Relaxed structures: YInO3

In YInO3, one In atom in 6 was replaced by Mo or Bi. All runs used one cell of 30 atoms, in which the atoms and the lattice relaxed.

Mo substituting for In in YInO3 (P63cm), 1 in 6, spin-polarized, relaxed in HSE06:
30
Lattice="6.3067 0 0.0766 -3.1533 5.3775 -0.0383 0.1498 0 12.2063" pbc="T T T"
Y 3.089 1.801 0.423
Y -0.065 3.577 0.385
O 1.943 0 1.242
O 5.261 1.661 1.206
O 2.107 3.716 1.168
O -0.364 3.567 2.946
O 2.789 1.811 2.984
Mo 2.382 0 3.273
In 5.078 1.453 3.308
In 1.925 3.925 3.269
O 0.514 0 3.647
O 2.518 0 5.244
O -0.98 1.917 5.279
O 2.174 3.46 5.317
Y 0.169 0 6.012
Y 3.332 1.816 6.496
Y 0.178 3.562 6.458
O 1.142 1.637 7.241
O -2.011 3.741 7.202
O 4.522 0 7.299
O 3.277 1.806 9.04
O 0.124 3.572 9.001
In 1.188 1.786 9.347
In -1.965 3.591 9.309
In 4.334 0 9.385
O 6.422 0 9.793
O 4.148 0 11.45
O 1.256 1.921 11.429
O 4.409 3.457 11.467
Y 6.404 0 12.236

Mo substituting for In in YInO3 (P63cm), 1 in 6, spin-polarized, relaxed in PBEsol:
30
Lattice="6.2869 0 0.0861 -3.1435 5.3698 -0.043 0.1676 0 12.2048" pbc="T T T"
Y 3.072 1.803 0.44
Y -0.072 3.567 0.397
O 5.239 1.642 1.213
O 2.096 3.728 1.17
O 1.897 0 1.254
O 2.815 1.816 2.93
O -0.328 3.554 2.887
Mo 2.364 0 3.254
In 5.069 1.465 3.322
In 1.926 3.905 3.279
O 0.528 0 3.693
O 2.541 0 5.24
O -0.962 1.924 5.282
O 2.182 3.446 5.325
Y 0.186 0 6.025
Y 3.335 1.808 6.51
Y 0.191 3.562 6.467
O 1.149 1.631 7.232
O -1.995 3.738 7.189
O 4.531 0 7.295
O 3.281 1.802 9.009
O 0.138 3.568 8.966
In -1.946 3.584 9.312
In 4.329 0 9.398
In 1.197 1.786 9.355
O 6.412 0 9.832
O 1.266 1.93 11.449
O 4.13 0 11.476
O 4.41 3.44 11.492
Y 6.389 0 12.234

Mo substituting for In in YInO3 (P63cm), 1 in 6, spin-polarized, relaxed in r2SCAN:
30
Lattice="6.3138 0 0.079 -3.1569 5.3848 -0.0395 0.1542 0 12.241" pbc="T T T"
Y 3.091 1.804 0.431
Y -0.066 3.581 0.391
O 1.926 0 1.245
O 5.266 1.657 1.211
O 2.109 3.728 1.172
O -0.353 3.56 2.943
O 2.804 1.825 2.983
Mo 2.39 0 3.278
In 5.087 1.46 3.32
In 1.93 3.925 3.281
O 0.506 0 3.66
O 2.525 0 5.261
O -0.978 1.927 5.296
O 2.178 3.458 5.335
Y 0.175 0 6.025
Y 3.339 1.818 6.523
Y 0.182 3.567 6.483
O -2.013 3.751 7.225
O 4.538 0 7.323
O 1.144 1.634 7.265
O 0.128 3.577 9.014
O 3.285 1.808 9.054
In -1.964 3.596 9.337
In 4.342 0 9.414
In 1.193 1.788 9.376
O 6.431 0 9.834
O 4.147 0 11.485
O 1.263 1.932 11.462
O 4.42 3.453 11.501
Y 6.413 0 12.268

Mo substituting for In in YInO3 (P63cm), 1 in 6, spin-polarized, relaxed in r2SCAN+D3(BJ):
30
Lattice="6.2926 0 0.0789 -3.1463 5.3703 -0.0394 0.1536 0 12.2146" pbc="T T T"
Y 3.081 1.799 0.432
Y -0.065 3.571 0.392
O 1.915 0 1.244
O 5.25 1.65 1.21
O 2.104 3.721 1.17
O -0.355 3.545 2.936
O 2.791 1.826 2.975
Mo 2.384 0 3.269
In 5.07 1.457 3.314
In 1.924 3.913 3.274
O 0.497 0 3.649
O 2.516 0 5.25
O -0.975 1.925 5.284
O 2.171 3.445 5.323
Y 0.176 0 6.009
Y 3.327 1.813 6.51
Y 0.181 3.557 6.47
O 1.139 1.627 7.249
O -2.007 3.744 7.21
O 4.526 0 7.306
O 3.275 1.803 9.033
O 0.129 3.567 8.993
In -1.956 3.587 9.317
In 4.328 0 9.395
In 1.19 1.783 9.357
O 6.41 0 9.815
O 1.261 1.93 11.438
O 4.129 0 11.461
O 4.407 3.441 11.477
Y 6.393 0 12.241

Bi substituting for In in YInO3 (P63cm), 1 in 6, relaxed in HSE06:
30
Lattice="6.322 0 -0.029 -3.161 5.4653 0.0145 -0.0566 0 12.3594" pbc="T T T"
Y 3.199 1.833 0.307
Y 0.038 3.633 0.322
O 1.994 0 1.007
O 2.22 3.8 1.142
O -0.941 1.665 1.157
O 3.195 1.882 2.878
O 0.034 3.583 2.892
Bi 2.063 0 3.262
In -1.07 1.834 3.286
In 2.091 3.631 3.271
O 6.141 0 3.725
O 5.123 2.017 5.355
O 1.962 3.448 5.369
O 2.229 0 5.501
Y 6.262 0 6.144
Y 3.11 1.828 6.582
Y -0.051 3.638 6.596
O 4.361 0 7.343
O 4.07 3.78 7.35
O 0.91 1.685 7.364
O 3.116 1.814 9.112
O -0.045 3.651 9.127
In 4.182 0 9.434
In 1.012 1.825 9.451
In -2.149 3.641 9.465
O -0.03 0 9.843
O 4.03 0 11.504
O 1.101 1.996 11.521
O -2.06 3.469 11.535
Y -0.042 0 12.267

Bi substituting for In in YInO3 (P63cm), 1 in 6, relaxed in PBEsol:
30
Lattice="6.3083 0 -0.028 -3.1542 5.4599 0.014 -0.0545 0 12.3339" pbc="T T T"
Y 3.189 1.831 0.32
Y 0.035 3.629 0.334
O 1.979 0 1.002
O -0.937 1.654 1.148
O 2.217 3.806 1.134
O 3.19 1.886 2.828
O 0.036 3.574 2.842
Bi 2.064 0 3.261
In -1.065 1.831 3.281
In 2.089 3.628 3.267
O 6.143 0 3.741
O 5.107 2.019 5.352
O 1.953 3.441 5.366
O 2.229 0 5.507
Y 6.253 0 6.133
Y 3.104 1.824 6.578
Y -0.05 3.636 6.592
O 4.358 0 7.321
O 0.906 1.679 7.342
O 4.06 3.781 7.328
O 3.11 1.813 9.062
O -0.044 3.647 9.076
In 4.173 0 9.42
In 1.011 1.824 9.437
In 4.165 3.636 9.423
O -0.028 0 9.848
O 4.011 0 11.494
O 1.103 2.001 11.51
O 4.258 3.459 11.496
Y -0.041 0 12.243

Bi substituting for In in YInO3 (P63cm), 1 in 6, relaxed in r2SCAN:
30
Lattice="6.33 0 -0.0302 -3.165 5.4754 0.0151 -0.0589 0 12.3864" pbc="T T T"
Y 3.203 1.836 0.314
Y 0.038 3.639 0.329
O 1.992 0 1.008
O 2.227 3.814 1.146
O -0.938 1.662 1.161
O 3.199 1.888 2.866
O 0.034 3.588 2.881
Bi 2.064 0 3.271
In -1.071 1.838 3.293
In 2.094 3.637 3.278
O 6.148 0 3.741
O 5.123 2.026 5.364
O 1.958 3.45 5.379
O 2.233 0 5.518
Y 6.268 0 6.154
Y 3.112 1.83 6.601
Y -0.053 3.645 6.616
O 4.369 0 7.359
O 0.906 1.684 7.381
O 4.071 3.791 7.366
O 3.118 1.818 9.122
O -0.047 3.658 9.137
In 4.186 0 9.455
In 1.012 1.828 9.473
In -2.153 3.647 9.488
O -0.031 0 9.871
O 4.027 0 11.53
O 1.104 2.004 11.548
O -2.061 3.471 11.563
Y -0.043 0 12.291

Bi substituting for In in YInO3 (P63cm), 1 in 6, relaxed in r2SCAN+D3(BJ):
30
Lattice="6.3118 0 -0.0313 -3.1559 5.4597 0.0157 -0.061 0 12.3584" pbc="T T T"
Y 3.195 1.831 0.314
Y 0.039 3.629 0.33
O 1.986 0 1.005
O 2.223 3.805 1.144
O -0.932 1.655 1.16
O 3.189 1.88 2.856
O 0.033 3.58 2.871
Bi 2.053 0 3.263
In -1.069 1.834 3.287
In 2.087 3.626 3.271
O 6.124 0 3.737
O 5.104 2.024 5.351
O 1.948 3.436 5.367
O 2.227 0 5.503
Y 6.248 0 6.137
Y 3.101 1.825 6.586
Y -0.054 3.634 6.601
O 4.356 0 7.341
O 4.057 3.783 7.348
O 0.901 1.677 7.364
O 3.109 1.813 9.099
O -0.047 3.647 9.115
In 4.173 0 9.434
In 1.008 1.823 9.452
In -2.148 3.637 9.468
O -0.032 0 9.85
O 4.012 0 11.504
O 1.101 2.001 11.522
O -2.054 3.459 11.537
Y -0.044 0 12.262
